Relaxed structures: AuTeI

In AuTeI, every Au atom was replaced by In, Sb or Bi. Each began in the structure of AuTeI, and the atoms and the lattice relaxed within its symmetry.

AuTeI (P21/c), relaxed in PBE+D3(BJ) (GPAW):
{"group": "P2_1/c", "cell": {"a": 7.081, "b": 7.533, "c": 7.436, "beta": 105.79}, "sites": [["Au", "4e", 0.4699, 0.1398, 0.2322], ["I", "4e", 0.167, 0.0863, 0.3867], ["Te", "4e", 0.3139, 0.6348, 0.5107]]}

InTeI (P21/c), relaxed in PBE+D3(BJ) (GPAW):
{"group": "P2_1/c", "cell": {"a": 7.465, "b": 8.115, "c": 7.608, "beta": 114.34}, "sites": [["I", "4e", 0.2235, 0.1212, 0.4802], ["In", "4e", 0.4573, 0.6307, 0.279], ["Te", "4e", 0.2517, 0.6112, 0.5276]]}

BiTeI (P21/c), relaxed in PBE+D3(BJ) (GPAW):
{"group": "P2_1/c", "cell": {"a": 7.394, "b": 8.708, "c": 7.619, "beta": 110.94}, "sites": [["Bi", "4e", 0.48, 0.627, 0.268], ["I", "4e", 0.2253, 0.1251, 0.494], ["Te", "4e", 0.2286, 0.6223, 0.4911]]}

BiTeI (P21/c), held on the lattice of AuTeI, relaxed in PBE+D3(BJ) (GPAW):
{"group": "P2_1/c", "cell": {"a": 7.08, "b": 7.533, "c": 7.436, "beta": 105.8}, "sites": [["Bi", "4e", 0.4796, 0.6314, 0.2692], ["I", "4e", 0.21, 0.1209, 0.4835], ["Te", "4e", 0.2045, 0.6175, 0.4933]]}
